Crystal record: MoCo3Si5 (P3m1)

The starting structure is that of CoSi2 (Fm-3m), with 1/6 of the Si replaced by Mo in one ordered arrangement.

Method
Our DFT code relaxed the cell in r2SCAN, with our DFT code's soft PAW datasets, plane waves to 500 eV, Gaussian smearing of 0.1 eV. A copy was also relaxed with PBEsol (our DFT code) and the machine-learned potential MACE-MPA-0.

Computing times, on virtual CPUs of a shared AMD EPYC server
Method | k-points | One run
r2SCAN (our DFT code) | 9×9×3 | 50 s on 1 CPU
r2SCAN (VASP) | 9×9×3 | not given
PBEsol (our DFT code) | 9×9×3 | 19 s on 1 CPU
MGGAC (VASP) | 9×9×3 | not given
r2SCAN+rVV10 (our DFT code) | 9×9×3 | 30 s on 1 CPU
HISS (our DFT code) | 9×9×3 | 86 s on 4 CPUs
HSE06 (our DFT code) | 9×9×3 | 76 s on 4 CPUs
MACE-MPA-0 | n/a | under 1 s on 1 CPU
One run is the wall time to compute the 9-atom cell from scratch, at fixed geometry with those k-points, plus any analysis of its bands, orbitals and charges, which differs between methods.

The properties listed below are for a state with no moment on Co. The density of states is a broadened average over interpolated bands, and can be 20% or more from the value at the Fermi level itself.

Properties
Property | r2SCAN | PBEsol | MACE-MPA-0
Formation energy (eV/atom) | −0.356 | −0.500 | −0.359
Volume per atom (Å³) | 13.06 | 13.01 | 13.55
Bulk modulus (GPa) | n/a | 201 | 183
Density of states at E_F (states/eV per atom) | 0.21 | 0.23 | n/a
Shear modulus (GPa) | n/a | 90 | 68
Debye temperature from elasticity (K) | n/a | 556 | 486
Highest phonon at Γ (cm⁻¹) | n/a | 405 | 347

It has no band gap in r2SCAN. It has none in HISS or HSE06 either.

Stability
At 0 K, PBEsol finds no imaginary vibration at the zone centre.

Structure
The crystal is trigonal (P3m1). Its primitive cell in JSON:
{"lattice_angstrom": [[1.886, -3.2667, 0.0], [-3.772, 0.0, 0.0], [0.0, 0.0, -9.5403]], "species": ["Si", "Si", "Si", "Si", "Si", "Co", "Co", "Co", "Mo"], "fractional": [[0.0, 0.0, 0.7601], [0.6667, 0.3333, 0.9193], [0.6667, 0.3333, 0.409], [0.3333, 0.6667, 0.0891], [0.0, 0.0, 0.2397], [0.0, 0.0, 0.9987], [0.6667, 0.3333, 0.667], [0.3333, 0.6667, 0.3329], [0.3333, 0.6667, 0.5842]]}